Relaxed structures: TaPtS2Se2

Sheets with different numbers of (100) layers were taken from layered TaPtS2Se2, stacked as in the bulk. Indices refer to the conventional cell of the ordered crystal (Cm). Each sheet stands free in vacuum, and its atoms and in-plane lattice relaxed.

TaPtS2Se2 (Cm), relaxed in rVV10 (our DFT code):
{"group": "Cm", "cell": {"a": 13.222, "b": 3.576, "c": 6.097, "beta": 116.83}, "sites": [["Pt", "2a", 0.002, 0, 0.9662], ["S", "2a", 0.1392, 0.5, 0.9651], ["S", "2a", 0.3625, 0.5, 0.522], ["Se", "2a", 0.1178, 0, 0.4454], ["Se", "2a", 0.3812, 0, 0.0455], ["Ta", "2a", 0.4973, 0, 0.5559]]}

TaPtS2Se2 (Cm), relaxed in BEEF-vdW (VASP):
{"group": "Cm", "cell": {"a": 14.172, "b": 3.535, "c": 6.079, "beta": 114.82}, "sites": [["Pt", "2a", 0.0027, 0, 0.9673], ["S", "2a", 0.1251, 0.5, 0.9536], ["S", "2a", 0.3727, 0.5, 0.5264], ["Se", "2a", 0.109, 0, 0.4404], ["Se", "2a", 0.3931, 0, 0.0566], ["Ta", "2a", 0.4975, 0, 0.5558]]}

A sheet of TaPtS2Se2 (Cm), 1 layer, relaxed in r2SCAN+D3(BJ) (our DFT code):
6
Lattice="5.9868 0 0 0 3.4964 0 0 0 16.2634" pbc="T T F"
S 2.066 0 6.499
Se 5.033 1.748 6.759
Ta 2.665 1.748 8.094
Pt 0.203 0 8.155
Se 4.006 0 9.515
S 0.995 1.748 9.707

A sheet of TaPtS2Se2 (Cm), 1 layer, relaxed in rVV10 (our DFT code):
6
Lattice="6.0714 0 0 0 3.548 0 0 0 16.2634" pbc="T T F"
S 2.144 0 6.456
Se 5.1 1.774 6.736
Ta 2.679 1.774 8.085
Pt 0.215 0 8.162
Se 4.029 0 9.548
S 1.012 1.774 9.743

A sheet of TaPtS2Se2 (Cm), 1 layer, relaxed in BEEF-vdW (VASP):
6
Lattice="6.0632 0 0 0 3.5266 0 0 0 16.2634" pbc="T T F"
S 2.13 0 6.468
Se 5.092 1.763 6.752
Ta 2.677 1.763 8.084
Pt 0.215 0 8.164
Se 4.026 0 9.534
S 1.018 1.763 9.729

A sheet of TaPtS2Se2 (Cm), 2 layers, relaxed in r2SCAN+D3(BJ) (our DFT code):
12
Lattice="5.9927 0 0 0 3.4994 0 0 0 22.1584" pbc="T T F"
S 2.055 0 6.472
Se 5.032 1.75 6.731
Pt 0.212 0 8.118
Ta 2.67 1.75 8.059
Se 4.017 0 9.476
S 1.005 1.75 9.683
S 4.985 1.75 12.446
Se 1.977 0 12.672
Ta 5.595 0 14.027
Pt 3.127 1.75 14.076
Se 0.961 1.75 15.433
S 3.926 0 15.636

A sheet of TaPtS2Se2 (Cm), 2 layers, relaxed in rVV10 (our DFT code):
12
Lattice="6.0887 0 0 0 3.5601 0 0 0 22.1584" pbc="T T F"
S 2.122 0 6.447
Se 5.11 1.78 6.716
Pt 0.236 0 8.127
Ta 2.702 1.78 8.059
Se 4.07 0 9.51
S 1.044 1.78 9.731
S 5.083 1.78 12.411
Se 1.994 0 12.631
Ta 5.655 0 14.018
Pt 3.175 1.78 14.067
Se 0.951 1.78 15.447
S 3.987 0 15.665

A sheet of TaPtS2Se2 (Cm), 2 layers, relaxed in BEEF-vdW (VASP):
12
Lattice="6.0721 0 0 0 3.5315 0 0 0 22.1584" pbc="T T F"
S 2.093 0 6.195
Se 5.067 1.766 6.47
Ta 2.661 1.766 7.805
Pt 0.194 0 7.873
Se 4.019 0 9.248
S 1.001 1.766 9.448
S 5.111 1.766 12.661
Se 2.018 0 12.919
Ta 5.677 0 14.268
Pt 3.205 1.766 14.334
Se 0.97 1.766 15.702
S 4.017 0 15.907

A sheet of TaPtS2Se2 (Cm), 3 layers, relaxed in r2SCAN+D3(BJ) (our DFT code):
18
Lattice="5.991 0 0 0 3.503 0 0 0 28.0535" pbc="T T F"
S 2.042 0 6.468
Se 5.02 1.751 6.728
Pt 0.202 0 8.115
Ta 2.658 1.751 8.054
Se 4.007 0 9.467
S 0.996 1.751 9.681
S 4.974 1.751 12.416
Se 1.974 0 12.644
Ta 5.595 0 13.99
Pt 3.139 1.751 14.042
Se 0.966 1.751 15.39
S 3.938 0 15.617
S 1.923 0 18.35
Se 4.912 1.751 18.569
Ta 2.543 1.751 19.926
Pt 0.072 0 19.975
Se 3.903 0 21.33
S 0.875 1.751 21.536

A sheet of TaPtS2Se2 (Cm), 3 layers, relaxed in rVV10 (our DFT code):
18
Lattice="6.0872 0 0 0 3.5679 0 0 0 28.0535" pbc="T T F"
S 2.129 0 6.45
Se 5.116 1.784 6.721
Pt 0.242 0 8.13
Ta 2.704 1.784 8.061
Se 4.073 0 9.507
S 1.05 1.784 9.736
S 5.074 1.784 12.39
Se 1.998 0 12.61
Ta 5.667 0 13.986
Pt 3.202 1.784 14.039
Se 0.973 1.784 15.41
S 4.021 0 15.664
S 1.953 0 18.31
Se 4.959 1.784 18.521
Ta 2.534 1.784 19.911
Pt 0.052 0 19.959
Se 3.921 0 21.337
S 0.869 1.784 21.558

A sheet of TaPtS2Se2 (Cm), 3 layers, relaxed in BEEF-vdW (VASP):
18
Lattice="6.0746 0 0 0 3.5324 0 0 0 28.0535" pbc="T T F"
S 2.034 0 5.913
Se 5.01 1.766 6.188
Ta 2.601 1.766 7.523
Pt 0.132 0 7.592
Se 3.958 0 8.965
S 0.94 1.766 9.165
S 5.087 1.766 12.382
Se 1.996 0 12.64
Ta 5.662 0 13.987
Pt 3.191 1.766 14.049
Se 0.954 1.766 15.421
S 4.003 0 15.629
S 2.065 0 18.836
Se 5.046 1.766 19.096
Ta 2.631 1.766 20.443
Pt 0.158 0 20.51
Se 3.996 0 21.878
S 0.971 1.766 22.082

A sheet of TaPtS2Se2 (Cm), 4 layers, relaxed in r2SCAN+D3(BJ) (our DFT code):
24
Lattice="5.9903 0 0 0 3.5036 0 0 0 33.9485" pbc="T T F"
S 2.057 0 6.458
Se 5.036 1.752 6.72
Ta 2.671 1.752 8.045
Pt 0.218 0 8.106
Se 4.019 0 9.459
S 1.01 1.752 9.672
S 4.981 1.752 12.405
Se 1.98 0 12.633
Ta 5.599 0 13.979
Pt 3.145 1.752 14.031
Se 0.972 1.752 15.376
S 3.944 0 15.608
S 1.903 0 18.323
Se 4.895 1.752 18.549
Pt 0.071 0 19.947
Ta 2.528 1.752 19.895
Se 3.891 0 21.296
S 0.871 1.752 21.523
S 4.838 1.752 24.254
Se 1.836 0 24.474
Ta 5.454 0 25.831
Pt 2.986 1.752 25.879
Se 0.824 1.752 27.235
S 3.786 0 27.44

A sheet of TaPtS2Se2 (Cm), 4 layers, relaxed in rVV10 (our DFT code):
24
Lattice="6.0899 0 0 0 3.5697 0 0 0 33.9485" pbc="T T F"
S 2.137 0 6.447
Se 5.125 1.785 6.719
Pt 0.248 0 8.127
Ta 2.712 1.785 8.057
Se 4.079 0 9.505
S 1.055 1.785 9.729
S 5.093 1.785 12.387
Se 2.014 0 12.607
Ta 5.682 0 13.983
Pt 3.216 1.785 14.036
Se 0.985 1.785 15.403
S 4.035 0 15.659
S 1.947 0 18.292
Se 4.961 1.785 18.509
Pt 0.077 0 19.937
Ta 2.546 1.785 19.884
Se 3.938 0 21.31
S 0.898 1.785 21.56
S 4.922 1.785 24.209
Se 1.841 0 24.422
Ta 5.503 0 25.809
Pt 3.02 1.785 25.858
Se 0.8 1.785 27.236
S 3.836 0 27.455
